Relaxed structures: Al2TeSe

In a sheet of Al2TeSe, a fraction x of the Se atoms was replaced by S. Every composition used one cell of 12 atoms with 3 of these sites, and the atoms and the in-plane lattice relaxed.

A sheet of Al2TeSe, relaxed in WC (GPAW):
12
Lattice="-5.8394 3.3714 0 0 -6.7428 0 0 0 18.0617" pbc="T T F"
Se 0 -4.495 6.522
Se -1.946 -1.124 6.522
Se -3.893 2.248 6.522
Al -3.893 -2.248 7.62
Al 0 -2.248 7.62
Al -1.946 1.124 7.62
Al -3.893 -2.248 10.185
Al 0 -2.248 10.185
Al -1.946 1.124 10.185
Te 0 -4.495 11.552
Te -1.946 -1.124 11.552
Te -3.893 2.248 11.552

A sheet of Al6Te3Se2S, relaxed in r2SCAN (VASP):
12
Lattice="-5.8455 3.3749 0 0 -6.7498 0 0 0 17.9946" pbc="T T F"
Se -1.948 -1.125 6.515
Se -3.897 2.25 6.515
S 0 -4.5 6.616
Al -1.888 -5.59 7.56
Al 0 -2.32 7.56
Al -3.958 -2.215 7.56
Al -1.921 -5.609 10.13
Al 0 -2.282 10.13
Al -3.925 -2.234 10.13
Te 0 -4.5 11.538
Te -1.948 -1.125 11.456
Te -3.897 2.25 11.456

A sheet of Al6Te3Se2S, relaxed in PBEsol (VASP):
12
Lattice="-5.7891 3.3423 0 0 -6.6846 0 0 0 17.9946" pbc="T T F"
Se -1.93 -1.114 6.492
Se -3.859 2.228 6.492
S 0 -4.456 6.56
Al -1.859 -5.53 7.562
Al 0 -2.31 7.562
Al -3.93 -2.187 7.562
Al -1.886 -5.545 10.131
Al 0 -2.279 10.131
Al -3.904 -2.203 10.131
Te -1.93 -1.114 11.473
Te -3.859 2.228 11.473
Te 0 -4.456 11.597

A sheet of Al6Te3Se2S, relaxed in WC (GPAW):
12
Lattice="-5.7928 3.3445 0 0 -6.689 0 0 0 17.9946" pbc="T T F"
Se -1.931 -1.115 6.489
Se -3.862 2.23 6.489
S 0 -4.459 6.568
Al -1.864 -5.536 7.564
Al 0 -2.307 7.564
Al -3.928 -2.191 7.564
Al -1.892 -5.551 10.13
Al 0 -2.275 10.13
Al -3.901 -2.207 10.13
Te -1.931 -1.115 11.474
Te -3.862 2.23 11.474
Te 0 -4.459 11.585

A sheet of Al6Te3SeS2, relaxed in r2SCAN (VASP):
12
Lattice="-5.7989 3.348 0 0 -6.696 0 0 0 17.9547" pbc="T T F"
Se -3.866 2.232 6.496
S 0 -4.464 6.593
S -1.933 -1.116 6.593
Al -0.063 -2.268 7.524
Al -3.866 -2.16 7.524
Al -1.87 1.08 7.524
Al -0.031 -2.25 10.096
Al -3.866 -2.196 10.096
Al -1.902 1.098 10.096
Te -3.866 2.232 11.402
Te 0 -4.464 11.494
Te -1.933 -1.116 11.494

A sheet of Al6Te3SeS2, relaxed in PBEsol (VASP):
12
Lattice="-5.7428 3.3156 0 0 -6.6312 0 0 0 17.9547" pbc="T T F"
S 0 -4.421 6.547
S -1.914 -1.105 6.547
Se -3.829 2.21 6.488
Al -0.074 -2.253 7.526
Al -3.829 -2.125 7.526
Al -1.84 1.062 7.526
Al -3.829 -2.152 10.096
Al -0.05 -2.239 10.096
Al -1.864 1.076 10.096
Te -3.829 2.21 11.397
Te 0 -4.421 11.542
Te -1.914 -1.105 11.542

A sheet of Al6Te3SeS2, relaxed in WC (GPAW):
12
Lattice="-5.747 3.318 0 0 -6.636 0 0 0 17.9547" pbc="T T F"
Se -3.831 2.212 6.481
S 0 -4.424 6.552
S -1.916 -1.106 6.552
Al -0.07 -2.252 7.529
Al -3.831 -2.131 7.529
Al -1.846 1.066 7.529
Al -3.831 -2.161 10.096
Al -0.045 -2.238 10.096
Al -1.871 1.08 10.096
Te -3.831 2.212 11.405
Te 0 -4.424 11.534
Te -1.916 -1.106 11.534

A sheet of Al2TeS, relaxed in r2SCAN (VASP):
12
Lattice="-5.7536 3.3218 0 0 -6.6437 0 0 0 17.9147" pbc="T T F"
S 0 -4.429 6.573
S -1.918 -1.107 6.573
S -3.836 2.215 6.573
Al -3.836 -2.215 7.489
Al 0 -2.215 7.489
Al -1.918 1.107 7.489
Al -3.836 -2.215 10.061
Al 0 -2.215 10.061
Al -1.918 1.107 10.061
Te 0 -4.429 11.443
Te -1.918 -1.107 11.443
Te -3.836 2.215 11.443

A sheet of Al2TeS, relaxed in PBEsol (VASP):
12
Lattice="-5.6995 3.2906 0 0 -6.5812 0 0 0 17.9147" pbc="T T F"
S 0 -4.387 6.541
S -1.9 -1.097 6.541
S -3.8 2.194 6.541
Al -3.8 -2.194 7.49
Al 0 -2.194 7.49
Al -1.9 1.097 7.49
Al -3.8 -2.194 10.061
Al 0 -2.194 10.061
Al -1.9 1.097 10.061
Te 0 -4.387 11.475
Te -1.9 -1.097 11.475
Te -3.8 2.194 11.475

A sheet of Al2TeS, relaxed in WC (GPAW):
12
Lattice="-5.704 3.2932 0 0 -6.5864 0 0 0 17.9147" pbc="T T F"
S 0 -4.391 6.542
S -1.901 -1.098 6.542
S -3.803 2.195 6.542
Al -3.803 -2.195 7.493
Al 0 -2.195 7.493
Al -1.901 1.098 7.493
Al -3.803 -2.195 10.061
Al 0 -2.195 10.061
Al -1.901 1.098 10.061
Te 0 -4.391 11.471
Te -1.901 -1.098 11.471
Te -3.803 2.195 11.471
